Crystal record: Pt2AgIn (P4/mmm)

This crystal was modelled from Pt2CuIn (P4/mmm) by replacing Cu by Ag.

The geometry is from PBEsol (VASP, 520 eV cutoff) under symmetry constraints. Values from the machine-learned potential MACE-MPA-0 follow a separate relaxation.

Computing times, on virtual CPUs of a shared server
Method | k-points | One run
PBEsol (VASP) | 10×10×10 | 82 s on 1 CPU
r2SCAN (VASP) | 10×10×10 | 3.7 min on 2 CPUs
MACE-MPA-0 | n/a | under 1 s on 1 CPU
One run is the wall time to compute the 4-atom cell from scratch, at fixed geometry with those k-points, plus any analysis of its bands, orbitals and charges, which differs between methods.

The plasma energy is the unscreened one, from the bands' slopes on the Fermi surface, which was sampled on a fine grid of its own, and not on the k-mesh. It is not the plasmon's energy, which is shifted by transitions between bands. Among metals that have been measured, Drude fits to optical data mostly come within 10% of such values for simple and noble metals. They are up to about 40% lower for transition metals and their compounds, and lower still for strongly correlated ones. The mean over directions is a root mean square. Spin-orbit coupling can matter with Pt: in tests on metals with 5d elements, it lowered the plasma energy by 5% typically and 17% at most. The product ρλ of resistivity and mean free path follows from the Fermi surface alone, which was sampled on a fine grid of its own, and not on the k-mesh. It assumes one mean free path λ for all electrons, and gives neither ρ nor λ by itself. The smaller it is, the less resistivity a thin film's or wire's surfaces add. As a guide to real films it is rough: among metals that have been measured, fits to resistivity against thickness match it for some, and are larger for most, at times tenfold. The mean over directions is a harmonic one, and can be far from the value in any one direction: here the values in the basal plane and along c differ by a factor of up to 1.5. Spin-orbit coupling can matter with Pt: in tests on W and Pt, it raised ρλ by 10 to 25%.

The crystal is tetragonal (P4/mmm). Its primitive cell in POSCAR format:
Pt2AgIn
1.0
4.0993 0 0
0 4.0993 0
0 0 3.8846
Ag In Pt
1 1 2
Direct
0 0 0
0.5 0.5 0
0 0.5 0.5
0.5 0 0.5

At 0 K, PBEsol finds no imaginary vibration at the zone centre.

Method | Formation energy (eV/atom) | Volume per atom (Å³) | Drude plasma energy (mean over directions), in eV | Resistivity times mean free path, ρλ (mean over directions), in 10⁻¹⁶ Ω m²
PBEsol | −0.315 | 16.32 | 4.38 | 19.0
MACE-MPA-0 | −0.300 | 17.13 | n/a | n/a

It has no band gap in PBEsol.